Relaxed structures: CdSiP2

In CdSiP2, one Si atom in 8 was replaced by Fe or Pb. All runs used one cell of 32 atoms, in which the atoms and the lattice relaxed.

CdSiP2 (I-42d), relaxed in r2SCAN+rVV10+SOC:
{"group": "I-42d", "cell": {"a": 5.679, "c": 10.437}, "sites": [["Cd", "4a", 0, 0, 0], ["P", "8d", 0.2044, 0.25, 0.625], ["Si", "4b", 0, 0, 0.5]]}

CdSiP2 (I-42d), relaxed in HSE12:
{"group": "I-42d", "cell": {"a": 5.685, "c": 10.472}, "sites": [["Cd", "4a", 0, 0, 0], ["P", "8d", 0.2033, 0.25, 0.625], ["Si", "4b", 0, 0, 0.5]]}

Fe substituting for Si in CdSiP2 (I-42d), 1 in 8, relaxed in HSE06:
{"group": "I-4", "cell": {"a": 8.026, "c": 20.95}, "sites": [["Cd", "4e", 0, 0, 0.2479], ["Cd", "4f", 0, 0.5, 0.0003], ["Cd", "8g", 0.2471, 0.2515, 0.8737], ["Fe", "2d", 0, 0.5, 0.75], ["P", "8g", 0.022, 0.2265, 0.0632], ["P", "8g", 0.0226, 0.7279, 0.3121], ["P", "8g", 0.0226, 0.227, 0.5623], ["P", "8g", 0.0271, 0.7174, 0.8105], ["Si", "2a", 0, 0, 0], ["Si", "2b", 0, 0, 0.5], ["Si", "2c", 0, 0.5, 0.25], ["Si", "8g", 0.2489, 0.2501, 0.6251]]}

Fe substituting for Si in CdSiP2 (I-42d), 1 in 8, relaxed in PBEsol:
{"group": "I-4", "cell": {"a": 7.955, "c": 20.929}, "sites": [["Cd", "4e", 0, 0, 0.2463], ["Cd", "4f", 0, 0.5, 0.0001], ["Cd", "8g", 0.2472, 0.2503, 0.8736], ["Fe", "2d", 0, 0.5, 0.75], ["P", "8g", 0.0201, 0.2289, 0.5625], ["P", "8g", 0.0205, 0.2288, 0.0632], ["P", "8g", 0.021, 0.7308, 0.3117], ["P", "8g", 0.024, 0.7157, 0.8098], ["Si", "2a", 0, 0, 0], ["Si", "2b", 0, 0, 0.5], ["Si", "2c", 0, 0.5, 0.25], ["Si", "8g", 0.2484, 0.251, 0.6255]]}

Fe substituting for Si in CdSiP2 (I-42d), 1 in 8, relaxed in r2SCAN:
{"group": "I-4", "cell": {"a": 8.027, "c": 20.936}, "sites": [["Cd", "4e", 0, 0, 0.2472], ["Cd", "4f", 0, 0.5, 0.0002], ["Cd", "8g", 0.2471, 0.2512, 0.8737], ["Fe", "2d", 0, 0.5, 0.75], ["P", "8g", 0.0219, 0.2269, 0.0632], ["P", "8g", 0.0224, 0.2272, 0.5624], ["P", "8g", 0.0225, 0.7284, 0.312], ["P", "8g", 0.0261, 0.7165, 0.8103], ["Si", "2a", 0, 0, 0], ["Si", "2b", 0, 0, 0.5], ["Si", "2c", 0, 0.5, 0.25], ["Si", "8g", 0.2489, 0.2505, 0.6252]]}

Fe substituting for Si in CdSiP2 (I-42d), 1 in 8, relaxed in r2SCAN+rVV10+SOC:
{"group": "I-4", "cell": {"a": 8.001, "c": 20.862}, "sites": [["Cd", "4e", 0, 0, 0.247], ["Cd", "4f", 0, 0.5, 0.0002], ["Cd", "8g", 0.2469, 0.2513, 0.8736], ["Fe", "2d", 0, 0.5, 0.75], ["P", "8g", 0.0214, 0.2272, 0.0632], ["P", "8g", 0.022, 0.2275, 0.5624], ["P", "8g", 0.0221, 0.7289, 0.312], ["P", "8g", 0.026, 0.7167, 0.8103], ["Si", "2a", 0, 0, 0], ["Si", "2b", 0, 0, 0.5], ["Si", "2c", 0, 0.5, 0.25], ["Si", "8g", 0.2489, 0.2504, 0.6252]]}

Fe substituting for Si in CdSiP2 (I-42d), 1 in 8, relaxed in HSE12:
{"group": "I-4", "cell": {"a": 8.011, "c": 20.945}, "sites": [["Cd", "4e", 0, 0, 0.2481], ["Cd", "4f", 0, 0.5, 0.0003], ["Cd", "8g", 0.2473, 0.2513, 0.8738], ["Fe", "2d", 0, 0.5, 0.75], ["P", "8g", 0.0222, 0.2265, 0.0631], ["P", "8g", 0.0226, 0.7278, 0.3121], ["P", "8g", 0.0226, 0.2269, 0.5623], ["P", "8g", 0.0271, 0.7178, 0.8107], ["Si", "2a", 0, 0, 0], ["Si", "2b", 0, 0, 0.5], ["Si", "2c", 0, 0.5, 0.25], ["Si", "8g", 0.2489, 0.2499, 0.6251]]}

Pb substituting for Si in CdSiP2 (I-42d), 1 in 8, relaxed in HSE06:
{"group": "I-4", "cell": {"a": 8.106, "c": 21.312}, "sites": [["Cd", "4e", 0, 0, 0.2511], ["Cd", "4f", 0, 0.5, 0.5066], ["Cd", "8g", 0.2427, 0.2536, 0.3786], ["P", "8g", 0.0217, 0.2332, 0.0579], ["P", "8g", 0.0226, 0.7515, 0.8219], ["P", "8g", 0.0239, 0.7256, 0.3126], ["P", "8g", 0.0259, 0.2222, 0.5636], ["Pb", "2d", 0, 0.5, 0.75], ["Si", "2a", 0, 0, 0], ["Si", "2b", 0, 0, 0.5], ["Si", "2c", 0, 0.5, 0.25], ["Si", "8g", 0.2419, 0.2552, 0.1221]]}

Pb substituting for Si in CdSiP2 (I-42d), 1 in 8, relaxed in PBEsol:
{"group": "I-4", "cell": {"a": 8.039, "c": 21.324}, "sites": [["Cd", "4e", 0, 0, 0.2514], ["Cd", "4f", 0, 0.5, 0.507], ["Cd", "8g", 0.2423, 0.2539, 0.3786], ["P", "8g", 0.02, 0.2355, 0.0577], ["P", "8g", 0.0205, 0.7546, 0.8221], ["P", "8g", 0.022, 0.7275, 0.3126], ["P", "8g", 0.0239, 0.2237, 0.5638], ["Pb", "2d", 0, 0.5, 0.75], ["Si", "2a", 0, 0, 0], ["Si", "2b", 0, 0, 0.5], ["Si", "2c", 0, 0.5, 0.25], ["Si", "8g", 0.2418, 0.2553, 0.1221]]}

Pb substituting for Si in CdSiP2 (I-42d), 1 in 8, relaxed in r2SCAN:
{"group": "I-4", "cell": {"a": 8.108, "c": 21.316}, "sites": [["Cd", "4e", 0, 0, 0.2514], ["Cd", "4f", 0, 0.5, 0.5069], ["Cd", "8g", 0.2425, 0.2535, 0.3786], ["P", "8g", 0.0213, 0.2337, 0.0577], ["P", "8g", 0.0226, 0.7528, 0.8222], ["P", "8g", 0.0237, 0.7258, 0.3126], ["P", "8g", 0.0259, 0.2222, 0.5636], ["Pb", "2d", 0, 0.5, 0.75], ["Si", "2a", 0, 0, 0], ["Si", "2b", 0, 0, 0.5], ["Si", "2c", 0, 0.5, 0.25], ["Si", "8g", 0.2415, 0.2553, 0.122]]}

Pb substituting for Si in CdSiP2 (I-42d), 1 in 8, relaxed in r2SCAN+rVV10+SOC:
{"group": "I-4", "cell": {"a": 8.08, "c": 21.23}, "sites": [["Cd", "4e", 0, 0, 0.2515], ["Cd", "4f", 0, 0.5, 0.507], ["Cd", "8g", 0.2423, 0.2535, 0.3785], ["P", "8g", 0.0211, 0.234, 0.0578], ["P", "8g", 0.0219, 0.7528, 0.822], ["P", "8g", 0.0235, 0.7261, 0.3126], ["P", "8g", 0.0254, 0.2225, 0.5637], ["Pb", "2d", 0, 0.5, 0.75], ["Si", "2a", 0, 0, 0], ["Si", "2b", 0, 0, 0.5], ["Si", "2c", 0, 0.5, 0.25], ["Si", "8g", 0.2417, 0.2551, 0.1221]]}

Pb substituting for Si in CdSiP2 (I-42d), 1 in 8, relaxed in HSE12:
{"group": "I-4", "cell": {"a": 8.089, "c": 21.299}, "sites": [["Cd", "4e", 0, 0, 0.2512], ["Cd", "4f", 0, 0.5, 0.5065], ["Cd", "8g", 0.2429, 0.2536, 0.3785], ["P", "8g", 0.0218, 0.2331, 0.058], ["P", "8g", 0.0227, 0.7512, 0.8216], ["P", "8g", 0.0239, 0.7256, 0.3126], ["P", "8g", 0.0259, 0.2222, 0.5636], ["Pb", "2d", 0, 0.5, 0.75], ["Si", "2a", 0, 0, 0], ["Si", "2b", 0, 0, 0.5], ["Si", "2c", 0, 0.5, 0.25], ["Si", "8g", 0.242, 0.2552, 0.1221]]}
